Pt2Pd2GeSi (Cm)

The starting structure is that of Pt2Si (I4/mmm), with 1/2 of the Si replaced by Ge and 1/2 of the Pt replaced by Pd in one ordered arrangement.

How was it computed?
Our DFT code relaxed the cell in r2SCAN, with our DFT code's soft PAW datasets, plane waves to 500 eV, Gaussian smearing of 0.1 eV.

Computing times, on virtual CPUs of a shared Intel Xeon (Granite Rapids) server
Method | k-points | One run
r2SCAN (our DFT code) | 9×9×2 | 4.4 min on 2 CPUs
r2SCAN (VASP) | 9×9×2 | not given
r2SCAN+SOC (our DFT code) | 9×9×2 | 10 min on 4 CPUs
One run is the wall time to compute the 12-atom cell from scratch, at fixed geometry with those k-points, plus any analysis of its bands, orbitals and charges, which differs between methods.

The density of states is a broadened average over interpolated bands, and can be 20% or more from the value at the Fermi level itself.

Where are the atoms?
The crystal is monoclinic, Cm (No. 8), with a = 7.264 Å, b = 3.956 Å, c = 13.414 Å, β = 96.6°. Its sites are Si 2a (0.243, 0, 0.7455), 2a (0.509, 0, 0.5031); Ge 2a (0.987, 0, 0.9992), 2a (0.761, 0, 0.2518); Pd 2a (0.927, 0, 0.8063), 2a (0.294, 0, 0.9279), 2a (0.193, 0, 0.5637), 2a (0.453, 0, 0.3209); Pt 2a (0.560, 0, 0.6865), 2a (0.825, 0, 0.4451), 2a (0.677, 0, 0.0597), 2a (0.070, 0, 0.1902).

What is known of its stability?
The machine-learned potential PET-MAD-S 1.6 relaxes the crystal into a higher symmetry, or very nearly so.

What does the calculation predict?
Method | Formation energy (eV/atom) | Volume per atom (Å³) | Density of states within 0.4 eV of E_F (states/eV per atom)
r2SCAN | −0.577 | 15.96 | 0.32

It has no band gap in r2SCAN.